Relaxed structures: Hf3Rh2PdGaAl2

Films of Hf3Rh2PdGaAl2 with (010) faces were cut to different thicknesses. Each has the bulk's composition, and bare surfaces. Indices refer to the conventional cell of the ordered crystal (Amm2). On the hexagonal axes of the simpler crystal in which Al and Ga aren't told apart, (010) is of the type {10-10}. The in-plane lattice was held at the bulk's, and all atoms relaxed.

Hf3Rh2PdGaAl2 (Amm2), relaxed in PBEsol:
{"group": "Amm2", "cell": {"a": 3.322, "b": 12.426, "c": 7.243}, "sites": [["Al", "4d", 0, 0.1321, 0.2729], ["Ga", "2a", 0, 0, 0.6795], ["Hf", "2b", 0.5, 0, 0.0027], ["Hf", "4e", 0.5, 0.1997, 0.6091], ["Pd", "2b", 0.5, 0, 0.4085], ["Rh", "4d", 0, 0.1686, 0.9108]]}

The (010) surface of Hf3Rh2PdGaAl2 (Amm2), 6.2 Å film, relaxed in r2SCAN:
9
Lattice="7.2916 0.0001 0 0 3.3306 0 0 0 17.9567" pbc="T T F"
Hf 6.354 0 6.668
Rh 4.322 1.665 7.013
Al 1.676 1.665 7.124
Pd 0.763 0 8.978
Hf 3.632 0 8.978
Ga 6.071 1.665 8.978
Al 1.676 1.665 10.832
Rh 4.322 1.665 10.944
Hf 6.354 0 11.289

The (010) surface of Hf3Rh2PdGaAl2 (Amm2), 6.2 Å film, relaxed in PBEsol:
9
Lattice="7.243 0.0001 0 0 3.3205 0 0 0 17.9567" pbc="T T F"
Hf 6.303 0 6.679
Rh 4.288 1.66 7.023
Al 1.667 1.66 7.128
Pd 0.764 0 8.978
Hf 3.619 0 8.978
Ga 6.039 1.66 8.978
Al 1.667 1.66 10.828
Rh 4.288 1.66 10.933
Hf 6.303 0 11.278

The (010) surface of Hf3Rh2PdGaAl2 (Amm2), 12.4 Å film, relaxed in r2SCAN:
18
Lattice="7.2916 0.0001 0 0 3.3306 0 0 0 24.1426" pbc="T T F"
Hf 6.382 0 6.682
Al 1.703 1.665 7.024
Rh 4.355 1.665 6.966
Pd 0.7 0 8.925
Hf 3.605 0 8.911
Ga 6.003 1.665 9.026
Al 1.64 1.665 10.595
Rh 4.288 1.665 11.037
Hf 6.496 0 11.47
Hf 2.85 0 12.673
Rh 0.642 1.665 13.106
Al 5.286 1.665 13.548
Ga 2.357 1.665 15.117
Pd 4.346 0 15.218
Hf 7.251 0 15.231
Al 5.348 1.665 17.119
Rh 0.709 1.665 17.176
Hf 2.736 0 17.461

The (010) surface of Hf3Rh2PdGaAl2 (Amm2), 12.4 Å film, relaxed in PBEsol:
18
Lattice="7.243 0.0001 0 0 3.3205 0 0 0 24.1426" pbc="T T F"
Hf 6.322 0 6.708
Al 1.696 1.66 7.05
Rh 4.316 1.66 6.999
Pd 0.7 0 8.934
Hf 3.59 0 8.934
Ga 5.967 1.66 9.042
Al 1.631 1.66 10.605
Rh 4.261 1.66 11.048
Hf 6.455 0 11.464
Hf 2.834 0 12.679
Rh 0.64 1.66 13.095
Al 5.253 1.66 13.537
Ga 2.345 1.66 15.101
Pd 4.321 0 15.209
Hf 7.211 0 15.208
Rh 0.694 1.66 17.144
Al 5.317 1.66 17.093
Hf 2.701 0 17.435

The (010) surface of Hf3Rh2PdGaAl2 (Amm2), 18.6 Å film, relaxed in r2SCAN:
27
Lattice="7.2916 0.0001 0 0 3.3306 0 0 0 30.3284" pbc="T T F"
Hf 6.394 0 6.653
Rh 4.361 1.665 6.934
Al 1.708 1.665 6.986
Pd 0.706 0 8.895
Hf 3.612 0 8.881
Ga 6.005 1.665 8.994
Al 1.654 1.665 10.561
Rh 4.292 1.665 11.005
Hf 6.505 0 11.431
Hf 2.835 0 12.657
Rh 0.638 1.665 13.053
Al 5.28 1.665 13.514
Pd 4.303 0 15.164
Hf 7.258 0 15.164
Ga 2.331 1.665 15.164
Al 5.28 1.665 16.815
Rh 0.638 1.665 17.276
Hf 2.835 0 17.671
Hf 6.505 0 18.898
Rh 4.292 1.665 19.323
Al 1.654 1.665 19.767
Ga 6.005 1.665 21.334
Pd 0.706 0 21.433
Hf 3.612 0 21.447
Al 1.708 1.665 23.342
Rh 4.361 1.665 23.395
Hf 6.394 0 23.675

The (010) surface of Hf3Rh2PdGaAl2 (Amm2), 18.6 Å film, relaxed in PBEsol:
27
Lattice="7.243 0.0001 0 0 3.3205 0 0 0 30.3284" pbc="T T F"
Hf 6.333 0 6.697
Al 1.7 1.66 7.027
Rh 4.322 1.66 6.983
Pd 0.704 0 8.922
Hf 3.596 0 8.922
Ga 5.968 1.66 9.028
Al 1.644 1.66 10.589
Rh 4.264 1.66 11.033
Hf 6.465 0 11.444
Hf 2.817 0 12.679
Rh 0.636 1.66 13.064
Al 5.248 1.66 13.518
Pd 4.276 0 15.164
Hf 7.209 0 15.164
Ga 2.313 1.66 15.164
Al 5.248 1.66 16.81
Rh 0.636 1.66 17.264
Hf 2.817 0 17.65
Hf 6.465 0 18.884
Rh 4.264 1.66 19.295
Al 1.644 1.66 19.74
Ga 5.968 1.66 21.3
Pd 0.704 0 21.407
Hf 3.596 0 21.407
Al 1.7 1.66 23.302
Rh 4.322 1.66 23.346
Hf 6.333 0 23.632
